Relaxed structures: WCuAl

Films of WCuAl with (0001) faces were cut to different thicknesses. Each has the bulk's composition, and bare surfaces. Indices refer to the conventional cell of the ordered crystal (P3112). The in-plane lattice was held at the bulk's, and all atoms relaxed.

WCuAl (P3112), relaxed in PBEsol:
{"group": "P3_112", "cell": {"a": 4.792, "c": 6.368}, "sites": [["Al", "3b", 0.2128, 0.4255, "1/6"], ["Cu", "3b", 0.213, 0.1065, 0.5], ["W", "3b", 0.556, 0.112, "1/6"]]}

The (0001) surface of WCuAl (P3112), 4.2 Å film, relaxed in r2SCAN:
6
Lattice="4.8124 0 0 -2.4062 4.1676 0 0 0 15.1226" pbc="T T F"
Al 0.06 1.899 6.399
Cu 2.406 3.319 6.516
W 2.519 0.602 6.577
W 3.145 1.686 8.546
Cu 0.734 0.424 8.607
Al 0.792 3.166 8.724

The (0001) surface of WCuAl (P3112), 4.2 Å film, relaxed in PBEsol:
6
Lattice="4.7915 0 0 -2.3957 4.1496 0 0 0 15.1226" pbc="T T F"
Al 0.059 1.896 6.39
Cu 2.4 3.308 6.516
W 2.512 0.603 6.572
Cu 0.731 0.417 8.606
W 3.129 1.672 8.551
Al 0.783 3.151 8.733

The (0001) surface of WCuAl (P3112), 6.4 Å film, relaxed in r2SCAN:
9
Lattice="4.8124 0 0 -2.4062 4.1676 0 0 0 17.2453" pbc="T T F"
Al -0.018 1.901 6.298
Cu 2.346 3.33 6.497
W 2.387 0.568 6.638
Cu 0.734 0.424 8.623
W 3.18 1.836 8.623
Al 0.834 3.26 8.623
W 1.685 1.783 10.607
Cu 4.057 0.367 10.749
Al -0.769 3.202 10.948

The (0001) surface of WCuAl (P3112), 6.4 Å film, relaxed in PBEsol:
9
Lattice="4.7915 0 0 -2.3957 4.1496 0 0 0 17.2453" pbc="T T F"
Al -0.024 1.895 6.286
Cu 2.339 3.315 6.503
W 2.374 0.569 6.645
Cu 0.728 0.421 8.623
W 3.173 1.832 8.623
Al 0.832 3.246 8.623
W 1.68 1.771 10.6
Cu 4.04 0.368 10.742
Al -0.767 3.181 10.959

The (0001) surface of WCuAl (P3112), 8.5 Å film, relaxed in r2SCAN:
12
Lattice="4.8124 0 0 -2.4062 4.1676 0 0 0 19.3679" pbc="T T F"
Al -0.06 1.861 6.301
Cu 2.333 3.303 6.479
W 2.35 0.535 6.649
W 3.194 1.801 8.601
Al 0.849 3.184 8.562
Cu 0.735 0.412 8.655
Cu 4.078 0.412 10.713
W 1.619 1.801 10.767
Al -0.849 3.184 10.806
W 2.462 0.535 12.719
Cu 2.479 3.303 12.889
Al 0.06 1.861 13.067

The (0001) surface of WCuAl (P3112), 8.5 Å film, relaxed in PBEsol:
12
Lattice="4.7915 0 0 -2.3957 4.1496 0 0 0 19.3679" pbc="T T F"
Al -0.068 1.851 6.288
Cu 2.321 3.289 6.486
W 2.334 0.534 6.654
W 3.179 1.793 8.6
Al 0.846 3.168 8.563
Cu 0.731 0.413 8.66
Cu 4.061 0.413 10.707
W 1.612 1.793 10.768
Al -0.846 3.168 10.805
W 2.458 0.534 12.714
Cu 2.471 3.289 12.882
Al 0.068 1.851 13.079

The (0001) surface of WCuAl (P3112), 10.6 Å film, relaxed in r2SCAN:
15
Lattice="4.8124 0 0 -2.4062 4.1676 0 0 0 21.4905" pbc="T T F"
Al -0.049 1.816 6.286
Cu 2.35 3.256 6.465
W 2.359 0.494 6.654
Al 0.88 3.145 8.549
W 3.205 1.759 8.603
Cu 0.724 0.389 8.65
Cu 4.056 0.437 10.745
W 1.629 1.838 10.745
Al -0.829 3.257 10.745
Cu 2.432 3.346 12.84
W 2.486 0.512 12.888
Al 0.123 1.833 12.942
W 3.157 1.878 14.837
Cu 0.762 0.504 15.026
Al 0.809 3.302 15.205

The (0001) surface of WCuAl (P3112), 10.6 Å film, relaxed in PBEsol:
15
Lattice="4.7915 0 0 -2.3957 4.1496 0 0 0 21.4905" pbc="T T F"
Al -0.053 1.814 6.275
Cu 2.342 3.248 6.474
W 2.346 0.499 6.663
W 3.199 1.758 8.603
Al 0.884 3.135 8.554
Cu 0.726 0.394 8.66
Cu 4.038 0.435 10.745
W 1.627 1.827 10.745
Al -0.821 3.24 10.745
Cu 2.418 3.324 12.831
W 2.473 0.5 12.888
Al 0.123 1.816 12.937
W 3.136 1.868 14.828
Cu 0.754 0.497 15.016
Al 0.798 3.289 15.216
